Relaxed structures: BaScCuS3

In BaScCuS3, every Sc atom was replaced by Al or Ga. Each began in the structure of BaScCuS3, and the atoms and the lattice relaxed within its symmetry.

BaScCuS3 (Cmcm), relaxed in r2SCAN (VASP):
{"group": "Cmcm", "cell": {"a": 3.896, "b": 13.441, "c": 9.811}, "sites": [["Ba", "4c", 0, 0.2559, 0.75], ["Cu", "4c", 0, 0.4673, 0.25], ["S", "4c", 0, 0.0628, 0.25], ["S", "8f", 0, 0.3731, 0.0546], ["Sc", "4a", 0, 0, 0]]}

BaScCuS3 (Cmcm), relaxed in PBEsol (GPAW):
{"group": "Cmcm", "cell": {"a": 3.854, "b": 13.282, "c": 9.681}, "sites": [["Ba", "4c", 0, 0.2552, 0.75], ["Cu", "4c", 0, 0.4678, 0.25], ["S", "4c", 0, 0.0639, 0.25], ["S", "8f", 0, 0.3721, 0.0533], ["Sc", "4a", 0, 0, 0]]}

BaAlCuS3 (Cmcm), relaxed in PBEsol (GPAW):
{"group": "Cmcm", "cell": {"a": 3.756, "b": 13.091, "c": 9.591}, "sites": [["Al", "4a", 0, 0, 0], ["Ba", "4c", 0, 0.2525, 0.75], ["Cu", "4c", 0, 0.4619, 0.25], ["S", "4c", 0, 0.0607, 0.25], ["S", "8f", 0, 0.3782, 0.0417]]}

BaGaCuS3 (Cmcm), unstable to distortion according to a learned potential, relaxed in PBEsol (GPAW):
{"group": "Cmcm", "cell": {"a": 3.821, "b": 12.928, "c": 9.793}, "sites": [["Ba", "4c", 0, 0.2547, 0.75], ["Cu", "4c", 0, 0.4589, 0.25], ["Ga", "4a", 0, 0, 0], ["S", "4c", 0, 0.0573, 0.25], ["S", "8f", 0, 0.3753, 0.044]]}

BaGaCuS3 (Cmcm), held on the lattice of BaScCuS3, relaxed in r2SCAN (VASP):
{"group": "Cmcm", "cell": {"a": 3.896, "b": 13.439, "c": 9.812}, "sites": [["Ba", "4c", 0, 0.2566, 0.75], ["Cu", "4c", 0, 0.4588, 0.25], ["Ga", "4a", 0, 0, 0], ["S", "4c", 0, 0.0566, 0.25], ["S", "8f", 0, 0.3789, 0.0451]]}

BaGaCuS3 (Cmcm), held on the lattice of BaScCuS3, relaxed in PBEsol (GPAW):
{"group": "Cmcm", "cell": {"a": 3.854, "b": 13.282, "c": 9.681}, "sites": [["Ba", "4c", 0, 0.2545, 0.75], ["Cu", "4c", 0, 0.4608, 0.25], ["Ga", "4a", 0, 0, 0], ["S", "4c", 0, 0.0583, 0.25], ["S", "8f", 0, 0.3773, 0.0441]]}
